CoSnSi (P21/m)

CoSnSi was derived from CoAlSi (P21/m) by replacing Al by Sn.

The DFT code relaxed the cell in PBEsol, with the DFT code's soft PAW datasets, plane waves to 420 eV, Gaussian smearing of 0.1 eV. A copy was also relaxed with the hybrid HSE06, the machine-learned potential MACE-MPA-0 and r2SCAN.

Computing times, on virtual CPUs of a shared AMD EPYC server
Method | k-points | One run
PBEsol | 9×10×9 | 59 s on 1 CPU
r2SCAN | 9×10×9 | 60 s on 1 CPU
HSE06 | 7×8×7 | 68 s on 4 CPUs
MACE-MPA-0 | n/a | under 1 s on 1 CPU
One run is the wall time to compute the 6-atom cell from scratch, at fixed geometry with those k-points, plus any analysis of its bands, orbitals and charges, which differs between methods.

The properties listed below are for a state with no moment on Co. HSE06 tends to make a metal's bands too wide and its moments too large, so a GGA is often nearer to measurement. The density of states is a broadened average over interpolated bands, and can be 20% or more from the value at the Fermi level itself.

data_CoSnSi
_symmetry_space_group_name_H-M 'P21/m'
_symmetry_Int_Tables_number 11
_cell_length_a 4.539
_cell_length_b 4.016
_cell_length_c 5.301
_cell_angle_alpha 90
_cell_angle_beta 105.99
_cell_angle_gamma 90
loop_
_atom_site_label
_atom_site_fract_x
_atom_site_fract_y
_atom_site_fract_z
Sn1 0.7811 0.25 0.08
Si1 0.3536 0.25 0.5307
Co1 0.1192 0.75 0.3903

Property | Method and value
Formation energy (eV/atom) | PBEsol gives −0.275, HSE06 gives 0.019, MACE-MPA-0 gives −0.200, r2SCAN gives −0.050
Volume per atom (Å³) | PBEsol gives 15.48, HSE06 gives 15.32, MACE-MPA-0 gives 15.83, r2SCAN gives 15.61
Bulk modulus (GPa) | PBEsol gives 124, MACE-MPA-0 gives 81, r2SCAN gives 116
Density of states at E_F (states/eV per atom) | PBEsol gives 0.37, HSE06 gives 0.22, r2SCAN gives 0.33
Shear modulus (GPa) | PBEsol gives 47, MACE-MPA-0 gives 28, r2SCAN gives 42
Debye temperature from elasticity (K) | PBEsol gives 338, MACE-MPA-0 gives 264, r2SCAN gives 323
Highest phonon at Γ (cm⁻¹) | PBEsol gives 419, HSE06 gives 419, MACE-MPA-0 gives 312, r2SCAN gives 417

It has no band gap in PBEsol. It has none in HSE06 either.

At 0 K, PBEsol finds no imaginary vibration at the zone centre.